Relaxed structures: TiPd

In TiPd, every Pd atom was replaced by Zn, Ru, Pt or Au. Each began in the structure of TiPd, and the atoms and the lattice relaxed within its symmetry.

TiPd (Pm-3m), unstable to distortion according to a learned potential, relaxed in AM05 (VASP):
{"group": "Pm-3m", "cell": {"a": 3.13}, "sites": [["Pd", "1a", 0, 0, 0], ["Ti", "1b", 0.5, 0.5, 0.5]]}

TiZn (Pm-3m), relaxed in PBE (Quantum ESPRESSO):
{"group": "Pm-3m", "cell": {"a": 3.141}, "sites": [["Ti", "1b", 0.5, 0.5, 0.5], ["Zn", "1a", 0, 0, 0]]}

TiZn (Pm-3m), relaxed in AM05 (VASP):
{"group": "Pm-3m", "cell": {"a": 3.101}, "sites": [["Ti", "1b", 0.5, 0.5, 0.5], ["Zn", "1a", 0, 0, 0]]}

TiPt (Pm-3m), unstable to distortion according to a learned potential, relaxed in AM05 (VASP):
{"group": "Pm-3m", "cell": {"a": 3.135}, "sites": [["Pt", "1a", 0, 0, 0], ["Ti", "1b", 0.5, 0.5, 0.5]]}

TiAu (Pm-3m), unstable to distortion according to a learned potential, relaxed in PBE (Quantum ESPRESSO):
{"group": "Pm-3m", "cell": {"a": 3.261}, "sites": [["Au", "1a", 0, 0, 0], ["Ti", "1b", 0.5, 0.5, 0.5]]}

TiAu (Pm-3m), unstable to distortion according to a learned potential, relaxed in AM05 (VASP):
{"group": "Pm-3m", "cell": {"a": 3.214}, "sites": [["Au", "1a", 0, 0, 0], ["Ti", "1b", 0.5, 0.5, 0.5]]}

TiAu (Pm-3m), held on the lattice of TiPd, spin-polarized, relaxed in PBE (Quantum ESPRESSO):
{"group": "Pm-3m", "cell": {"a": 3.174}, "sites": [["Au", "1a", 0, 0, 0], ["Ti", "1b", 0.5, 0.5, 0.5]]}

TiAu (Pm-3m), held on the lattice of TiPd, spin-polarized, relaxed in AM05 (VASP):
{"group": "Pm-3m", "cell": {"a": 3.13}, "sites": [["Au", "1a", 0, 0, 0], ["Ti", "1b", 0.5, 0.5, 0.5]]}
